Relaxed structures: GeSiS2Se2

A uniaxial stress strained GeSiS2Se2 along [001]. Positive strain is tensile. Indices refer to the conventional cell of the ordered crystal (C2). On the tetragonal axes of the simpler crystal in which S and Se aren't told apart, [001] is of the type <100>. The atoms and the rest of the lattice relaxed, so that the only stress is the imposed one.

GeSiS2Se2 (C2), relaxed in LDA (VASP):
{"group": "C2", "cell": {"a": 7.781, "b": 9.157, "c": 5.432, "beta": 133.95}, "sites": [["Ge", "2b", 0, 0.7522, 0.5], ["S", "4c", 0.232, 0.8794, 0.4722], ["Se", "4c", 0.242, 0.1217, 0.9808], ["Si", "2a", 0, 0.9956, 0]]}

GeSiS2Se2 (C2), relaxed in PBEsol (CP2K):
{"group": "C2", "cell": {"a": 7.985, "b": 9.222, "c": 5.56, "beta": 133.86}, "sites": [["Ge", "2b", 0, 0.7518, 0.5], ["S", "4c", 0.2267, 0.8799, 0.4651], ["Se", "4c", 0.2402, 0.1215, 0.9837], ["Si", "2a", 0, 0.9955, 0]]}

GeSiS2Se2 (C2), -0.5% uniaxial strain along [001], relaxed in LDA (VASP):
{"group": "C2", "cell": {"a": 7.749, "b": 9.201, "c": 5.405, "beta": 133.88}, "sites": [["Ge", "2b", 0, 0.7521, 0.5], ["S", "4c", 0.2329, 0.8794, 0.4731], ["Se", "4c", 0.242, 0.1217, 0.9795], ["Si", "2a", 0, 0.9956, 0]]}

GeSiS2Se2 (C2), -0.5% uniaxial strain along [001], relaxed in PBEsol (CP2K):
{"group": "C2", "cell": {"a": 7.954, "b": 9.262, "c": 5.532, "beta": 133.79}, "sites": [["Ge", "2b", 0, 0.7517, 0.5], ["S", "4c", 0.2275, 0.8799, 0.4659], ["Se", "4c", 0.2402, 0.1215, 0.9824], ["Si", "2a", 0, 0.9956, 0]]}

GeSiS2Se2 (C2), +0.5% uniaxial strain along [001], relaxed in LDA (VASP):
{"group": "C2", "cell": {"a": 7.814, "b": 9.111, "c": 5.459, "beta": 134.01}, "sites": [["Ge", "2b", 0, 0.7523, 0.5], ["S", "4c", 0.2311, 0.8794, 0.4714], ["Se", "4c", 0.2419, 0.1217, 0.9822], ["Si", "2a", 0, 0.9955, 0]]}

GeSiS2Se2 (C2), +0.5% uniaxial strain along [001], relaxed in PBEsol (CP2K):
{"group": "C2", "cell": {"a": 8.017, "b": 9.181, "c": 5.588, "beta": 133.93}, "sites": [["Ge", "2b", 0, 0.7518, 0.5], ["S", "4c", 0.2258, 0.8799, 0.4642], ["Se", "4c", 0.2402, 0.1215, 0.9852], ["Si", "2a", 0, 0.9954, 0]]}

GeSiS2Se2 (C2), +1% uniaxial strain along [001], relaxed in LDA (VASP):
{"group": "C2", "cell": {"a": 7.847, "b": 9.065, "c": 5.486, "beta": 134.08}, "sites": [["Ge", "2b", 0, 0.7524, 0.5], ["S", "4c", 0.2302, 0.8794, 0.4705], ["Se", "4c", 0.2419, 0.1217, 0.9835], ["Si", "2a", 0, 0.9954, 0]]}

GeSiS2Se2 (C2), +1% uniaxial strain along [001], relaxed in PBEsol (CP2K):
{"group": "C2", "cell": {"a": 8.048, "b": 9.141, "c": 5.616, "beta": 134.0}, "sites": [["Ge", "2b", 0, 0.752, 0.5], ["S", "4c", 0.2249, 0.8798, 0.4633], ["Se", "4c", 0.2402, 0.1215, 0.9866], ["Si", "2a", 0, 0.9953, 0]]}

GeSiS2Se2 (C2), +1% uniaxial strain along [001], other dimensions held, relaxed in LDA (VASP):
{"group": "C2", "cell": {"a": 7.819, "b": 9.157, "c": 5.486, "beta": 134.23}, "sites": [["Ge", "2b", 0, 0.7527, 0.5], ["S", "4c", 0.2309, 0.8794, 0.4711], ["Se", "4c", 0.242, 0.1217, 0.984], ["Si", "2a", 0, 0.9951, 0]]}

GeSiS2Se2 (C2), +1% uniaxial strain along [001], other dimensions held, relaxed in PBEsol (CP2K):
{"group": "C2", "cell": {"a": 8.024, "b": 9.221, "c": 5.616, "beta": 134.14}, "sites": [["Ge", "2b", 0, 0.7523, 0.5], ["S", "4c", 0.2255, 0.8799, 0.4639], ["Se", "4c", 0.2403, 0.1215, 0.987], ["Si", "2a", 0, 0.995, 0]]}
